Relaxed structures: Ti2CoNiSi8

One point defect at a time was put into Ti2CoNiSi8: Si-on-Ti antisite; Si interstitial. The perfect cell has 24 atoms. Its lattice was held, and the atoms relaxed.

Ti2CoNiSi8 (Cmmm), relaxed in PBE:
{"group": "Cmmm", "cell": {"a": 7.132, "b": 13.923, "c": 3.571}, "sites": [["Co", "2c", 0, 0.5, 0.5], ["Ni", "2d", 0, 0, 0.5], ["Si", "4i", 0, 0.1111, 0], ["Si", "4i", 0, 0.3919, 0], ["Si", "8q", 0.247, 0.3903, 0.5], ["Ti", "4e", 0.25, 0.25, 0]]}

Ti2CoNiSi8 (Cmmm), relaxed in r2SCAN:
{"group": "Cmmm", "cell": {"a": 7.109, "b": 13.752, "c": 3.569}, "sites": [["Co", "2c", 0, 0.5, 0.5], ["Ni", "2d", 0, 0, 0.5], ["Si", "4i", 0, 0.1094, 0], ["Si", "4i", 0, 0.3935, 0], ["Si", "8q", 0.2471, 0.3913, 0.5], ["Ti", "4e", 0.25, 0.25, 0]]}

A neutral Si-on-Ti antisite in Ti2CoNiSi8 (Cmmm), 24-atom cell, relaxed in PBE:
{"group": "P2/m", "cell": {"a": 7.132, "b": 7.142, "c": 7.822, "beta": 117.12}, "sites": [["Co", "2j", 0.5, 0.2472, 0], ["Ni", "2i", 0, 0.2492, 0], ["Si", "1c", 0, 0, 0.5], ["Si", "2m", 0.111, 0, 0.2223], ["Si", "2m", 0.3941, 0, 0.782], ["Si", "2n", 0.1126, 0.5, 0.2241], ["Si", "2n", 0.3924, 0.5, 0.7839], ["Si", "4o", 0.143, 0.2518, 0.7821], ["Si", "4o", 0.3635, 0.2506, 0.2216], ["Ti", "1f", 0, 0.5, 0.5], ["Ti", "1g", 0.5, 0, 0.5], ["Ti", "1h", 0.5, 0.5, 0.5]]}

A neutral Si-on-Ti antisite in Ti2CoNiSi8 (Cmmm), 24-atom cell, relaxed in r2SCAN:
{"group": "P2/m", "cell": {"a": 7.109, "b": 7.139, "c": 7.741, "beta": 117.34}, "sites": [["Co", "2j", 0.5, 0.2472, 0], ["Ni", "2i", 0, 0.2487, 0], ["Si", "1c", 0, 0, 0.5], ["Si", "2m", 0.1099, 0, 0.2207], ["Si", "2m", 0.3942, 0, 0.7837], ["Si", "2n", 0.1111, 0.5, 0.2211], ["Si", "2n", 0.3937, 0.5, 0.7864], ["Si", "4o", 0.1437, 0.2512, 0.7833], ["Si", "4o", 0.3627, 0.2505, 0.2198], ["Ti", "1f", 0, 0.5, 0.5], ["Ti", "1g", 0.5, 0, 0.5], ["Ti", "1h", 0.5, 0.5, 0.5]]}

A neutral Si interstitial in Ti2CoNiSi8 (Cmmm), 24-atom cell, relaxed in PBE:
25
Lattice="-7.1322 0 0 0 0 -7.1417 -3.5661 -6.9617 0" pbc="T T T"
Ti -5.329 -3.484 -7.133
Ti -1.804 -3.484 -7.133
Ni -3.566 -6.914 -5.356
Si -8.85 -5.468 -5.356
Si -5.414 -5.468 -5.356
Si -3.566 -3.465 -5.356
Si -5.374 -1.484 -5.356
Si -1.758 -1.484 -5.356
Co -3.566 -0.049 -5.356
Si -7.132 -5.429 -3.57
Ti -5.329 -3.484 -3.579
Ti -1.804 -3.484 -3.579
Si -7.132 -1.577 -3.571
Si -3.566 -5.475 -3.521
Si -3.566 -1.443 -3.529
Co -7.132 -6.92 -1.785
Si -8.893 -5.421 -1.785
Si -5.371 -5.421 -1.785
Si -5.325 -1.549 -1.785
Si -1.807 -1.549 -1.785
Ni -7.132 -0.046 -1.785
Si -3.566 -5.475 -0.049
Si -7.132 -5.429 -0.001
Si -7.132 -1.577 0
Si -3.566 -1.443 -0.042

A neutral Si interstitial in Ti2CoNiSi8 (Cmmm), 24-atom cell, relaxed in r2SCAN:
25
Lattice="-7.1091 0 0 0 0 -7.1388 -3.5545 -6.8762 0" pbc="T T T"
Ti -5.307 -3.442 -7.127
Ti -1.802 -3.442 -7.127
Si -7.109 -1.544 -7.138
Ni -3.555 -6.836 -5.354
Si -8.826 -5.412 -5.354
Si -5.393 -5.412 -5.354
Si -3.555 -3.418 -5.354
Si -5.351 -1.455 -5.354
Si -1.758 -1.455 -5.354
Co -3.555 -0.043 -5.354
Si -7.109 -5.375 -3.569
Ti -5.307 -3.442 -3.581
Ti -1.802 -3.442 -3.581
Si -7.109 -1.544 -3.57
Si -3.555 -5.421 -3.523
Si -3.555 -1.413 -3.53
Co -7.109 -6.836 -1.785
Si -8.866 -5.366 -1.785
Si -5.352 -5.366 -1.785
Si -5.306 -1.518 -1.785
Si -1.803 -1.518 -1.785
Ni -7.109 -0.045 -1.785
Si -7.109 -5.375 0
Si -3.555 -5.421 -0.046
Si -3.555 -1.413 -0.039
